Relaxed structures: WMoSi2C4

In WMoSi2C4, every Mo atom was replaced by V, Cr or Ta. Each began in the structure of WMoSi2C4, and the atoms and the lattice relaxed within its symmetry.

WVSi2C4 (P3m1), relaxed in r2SCAN:
{"group": "P3m1", "cell": {"a": 3.096, "c": 10.807}, "sites": [["C", "1a", 0, 0, 0.5171], ["C", "1a", 0, 0, 0.9824], ["C", "1b", "1/3", "2/3", 0.2641], ["C", "1c", "2/3", "1/3", 0.749], ["Si", "1a", 0, 0, 0.6932], ["Si", "1c", "2/3", "1/3", 0.9267], ["V", "1b", "1/3", "2/3", 0.4413], ["W", "1a", 0, 0, 0.1781]]}

WVSi2C4 (P3m1), relaxed in PBEsol:
{"group": "P3m1", "cell": {"a": 3.083, "c": 10.797}, "sites": [["C", "1a", 0, 0, 0.5169], ["C", "1a", 0, 0, 0.9833], ["C", "1b", "1/3", "2/3", 0.2642], ["C", "1c", "2/3", "1/3", 0.7493], ["Si", "1a", 0, 0, 0.693], ["Si", "1c", "2/3", "1/3", 0.9268], ["V", "1b", "1/3", "2/3", 0.4407], ["W", "1a", 0, 0, 0.1777]]}

WVSi2C4 (P3m1), relaxed in HSE06:
{"group": "P3m1", "cell": {"a": 3.081, "c": 10.783}, "sites": [["C", "1a", 0, 0, 0.5161], ["C", "1a", 0, 0, 0.9824], ["C", "1b", "1/3", "2/3", 0.2656], ["C", "1c", "2/3", "1/3", 0.7486], ["Si", "1a", 0, 0, 0.6935], ["Si", "1c", "2/3", "1/3", 0.9268], ["V", "1b", "1/3", "2/3", 0.4408], ["W", "1a", 0, 0, 0.1782]]}

WVSi2C4 (P3m1), relaxed in HISS:
{"group": "P3m1", "cell": {"a": 3.07, "c": 10.73}, "sites": [["C", "1a", 0, 0, 0.5158], ["C", "1a", 0, 0, 0.9819], ["C", "1b", "1/3", "2/3", 0.266], ["C", "1c", "2/3", "1/3", 0.7484], ["Si", "1a", 0, 0, 0.6936], ["Si", "1c", "2/3", "1/3", 0.9268], ["V", "1b", "1/3", "2/3", 0.4411], ["W", "1a", 0, 0, 0.1785]]}

WCrSi2C4 (P3m1), spin-polarized, relaxed in PBEsol:
{"group": "P3m1", "cell": {"a": 3.068, "c": 10.726}, "sites": [["C", "1a", 0, 0, 0.5139], ["C", "1a", 0, 0, 0.9843], ["C", "1b", "1/3", "2/3", 0.2676], ["C", "1c", "2/3", "1/3", 0.7482], ["Cr", "1b", "1/3", "2/3", 0.4403], ["Si", "1a", 0, 0, 0.6912], ["Si", "1c", "2/3", "1/3", 0.9268], ["W", "1a", 0, 0, 0.1798]]}

WCrSi2C4 (P3m1), spin-polarized, relaxed in HSE06:
{"group": "P3m1", "cell": {"a": 3.103, "c": 10.765}, "sites": [["C", "1a", 0, 0, 0.517], ["C", "1a", 0, 0, 0.9832], ["C", "1b", "1/3", "2/3", 0.2586], ["C", "1c", "2/3", "1/3", 0.7496], ["Cr", "1b", "1/3", "2/3", 0.4462], ["Si", "1a", 0, 0, 0.6926], ["Si", "1c", "2/3", "1/3", 0.9263], ["W", "1a", 0, 0, 0.1785]]}

WCrSi2C4 (P3m1), spin-polarized, relaxed in HISS:
{"group": "P3m1", "cell": {"a": 3.096, "c": 10.759}, "sites": [["C", "1a", 0, 0, 0.5187], ["C", "1a", 0, 0, 0.9823], ["C", "1b", "1/3", "2/3", 0.2572], ["C", "1c", "2/3", "1/3", 0.75], ["Cr", "1b", "1/3", "2/3", 0.447], ["Si", "1a", 0, 0, 0.6934], ["Si", "1c", "2/3", "1/3", 0.9259], ["W", "1a", 0, 0, 0.1775]]}

WTaSi2C4 (P3m1), relaxed in r2SCAN:
{"group": "P3m1", "cell": {"a": 3.143, "c": 11.061}, "sites": [["C", "1a", 0, 0, 0.5288], ["C", "1a", 0, 0, 0.9802], ["C", "1b", "1/3", "2/3", 0.2524], ["C", "1c", "2/3", "1/3", 0.7532], ["Si", "1a", 0, 0, 0.6999], ["Si", "1c", "2/3", "1/3", 0.927], ["Ta", "1b", "1/3", "2/3", 0.4388], ["W", "1a", 0, 0, 0.1716]]}

WTaSi2C4 (P3m1), relaxed in PBEsol:
{"group": "P3m1", "cell": {"a": 3.13, "c": 11.051}, "sites": [["C", "1a", 0, 0, 0.5289], ["C", "1a", 0, 0, 0.9809], ["C", "1b", "1/3", "2/3", 0.2521], ["C", "1c", "2/3", "1/3", 0.7535], ["Si", "1a", 0, 0, 0.7001], ["Si", "1c", "2/3", "1/3", 0.9273], ["Ta", "1b", "1/3", "2/3", 0.4382], ["W", "1a", 0, 0, 0.1711]]}

WTaSi2C4 (P3m1), relaxed in HSE06:
{"group": "P3m1", "cell": {"a": 3.135, "c": 11.035}, "sites": [["C", "1a", 0, 0, 0.5286], ["C", "1a", 0, 0, 0.9804], ["C", "1b", "1/3", "2/3", 0.2524], ["C", "1c", "2/3", "1/3", 0.7533], ["Si", "1a", 0, 0, 0.7003], ["Si", "1c", "2/3", "1/3", 0.9271], ["Ta", "1b", "1/3", "2/3", 0.4385], ["W", "1a", 0, 0, 0.1715]]}

WTaSi2C4 (P3m1), relaxed in HISS:
{"group": "P3m1", "cell": {"a": 3.126, "c": 10.982}, "sites": [["C", "1a", 0, 0, 0.5286], ["C", "1a", 0, 0, 0.9801], ["C", "1b", "1/3", "2/3", 0.2522], ["C", "1c", "2/3", "1/3", 0.7533], ["Si", "1a", 0, 0, 0.7003], ["Si", "1c", "2/3", "1/3", 0.927], ["Ta", "1b", "1/3", "2/3", 0.4388], ["W", "1a", 0, 0, 0.1718]]}

WCrSi2C4 (P3m1), held on the lattice of WMoSi2C4, spin-polarized, relaxed in r2SCAN:
{"group": "P3m1", "cell": {"a": 3.101, "c": 11.037}, "sites": [["C", "1a", 0, 0, 0.5185], ["C", "1a", 0, 0, 0.9832], ["C", "1b", "1/3", "2/3", 0.2587], ["C", "1c", "2/3", "1/3", 0.75], ["Cr", "1b", "1/3", "2/3", 0.4456], ["Si", "1a", 0, 0, 0.6925], ["Si", "1c", "2/3", "1/3", 0.9258], ["W", "1a", 0, 0, 0.1777]]}

WCrSi2C4 (P3m1), held on the lattice of WMoSi2C4, spin-polarized, relaxed in PBEsol:
{"group": "P3m1", "cell": {"a": 3.088, "c": 11.024}, "sites": [["C", "1a", 0, 0, 0.5146], ["C", "1a", 0, 0, 0.985], ["C", "1b", "1/3", "2/3", 0.2664], ["C", "1c", "2/3", "1/3", 0.7487], ["Cr", "1b", "1/3", "2/3", 0.44], ["Si", "1a", 0, 0, 0.6912], ["Si", "1c", "2/3", "1/3", 0.9268], ["W", "1a", 0, 0, 0.1792]]}

WCrSi2C4 (P3m1), held on the lattice of WMoSi2C4, spin-polarized, relaxed in HSE06:
{"group": "P3m1", "cell": {"a": 3.085, "c": 11.011}, "sites": [["C", "1a", 0, 0, 0.5195], ["C", "1a", 0, 0, 0.983], ["C", "1b", "1/3", "2/3", 0.2577], ["C", "1c", "2/3", "1/3", 0.7505], ["Cr", "1b", "1/3", "2/3", 0.4463], ["Si", "1a", 0, 0, 0.6931], ["Si", "1c", "2/3", "1/3", 0.9254], ["W", "1a", 0, 0, 0.1765]]}

WCrSi2C4 (P3m1), held on the lattice of WMoSi2C4, spin-polarized, relaxed in HISS:
{"group": "P3m1", "cell": {"a": 3.074, "c": 10.969}, "sites": [["C", "1a", 0, 0, 0.521], ["C", "1a", 0, 0, 0.9821], ["C", "1b", "1/3", "2/3", 0.2565], ["C", "1c", "2/3", "1/3", 0.7508], ["Cr", "1b", "1/3", "2/3", 0.4466], ["Si", "1a", 0, 0, 0.694], ["Si", "1c", "2/3", "1/3", 0.9253], ["W", "1a", 0, 0, 0.1757]]}
